Relaxed structures: Sc5Al2N7

The amount of O in Sc5Al2N7 was varied, by putting it in place of one N atom (site 3 of 4) in cells of 42 and 14 atoms. In each cell the atoms and the lattice relaxed.

O substituting for N (site 3 of 4) in Sc5Al2N7 (R-3m), 4.76% O, relaxed in PBE (Quantum ESPRESSO):
42
Lattice="4.6673 0.0002 -2.6946 4.6673 0.0003 2.6947 -1.5567 -17.7261 -0.8987" pbc="T T T"
N 3.11 -16.384 -1.799
N 3.111 -8.877 -1.794
Al 3.112 -5.075 -1.795
N 3.111 -1.32 -1.796
Al 3.111 -12.593 -1.718
N 1.554 -13.759 -0.899
N 4.666 -13.758 -0.899
Sc 1.555 -10.138 -0.899
Sc 4.667 -10.137 -0.899
N 1.556 -6.238 -0.898
N 4.668 -6.238 -0.898
Sc 1.555 -2.631 -0.898
Sc 4.667 -2.631 -0.899
Sc 0.025 -15.142 0.014
Sc 3.111 -15.142 -0.029
Sc 6.197 -15.142 0.014
N -0.016 -11.526 -0.009
N 3.11 -11.526 0.016
N 6.237 -11.526 -0.009
Sc -0.002 -7.521 -0.001
Sc 3.111 -7.521 0.001
Sc 6.224 -7.521 -0.001
N 0 -3.97 0
N 3.112 -3.971 0.001
N 6.224 -3.97 0
Sc 0 -0.015 0
Sc 3.111 -0.027 0
Sc 6.223 -0.027 0
N 1.557 -16.384 0.899
N 4.664 -16.384 0.899
Al 1.487 -12.593 0.858
Al 4.734 -12.593 0.858
N 1.553 -8.876 0.897
N 4.67 -8.876 0.897
Al 1.555 -5.075 0.898
Al 4.669 -5.075 0.898
N 1.557 -1.319 0.899
N 4.668 -1.319 0.898
O 3.11 -13.785 1.795
Sc 3.111 -10.176 1.796
N 3.112 -6.239 1.797
Sc 3.111 -2.631 1.796

O substituting for N (site 3 of 4) in Sc5Al2N7 (R-3m), 14.3% O, relaxed in PBE (Quantum ESPRESSO):
14
Lattice="3.1067 0 0 1.5533 0 -2.6905 -1.5533 17.8308 0.8968" pbc="T T T"
Sc 3.107 2.506 -1.794
N 3.107 6.157 -1.794
Sc 3.107 10.291 -1.794
N 3.107 13.829 -1.794
Sc 3.107 17.775 -1.794
N 1.553 1.354 -0.897
Al 1.553 5.262 -0.897
N 1.553 8.899 -0.897
Al 1.553 12.74 -0.897
N 1.553 16.488 -0.897
O 0 3.989 0
Sc 0 7.696 0
N 0 11.562 0
Sc 0 15.184 0
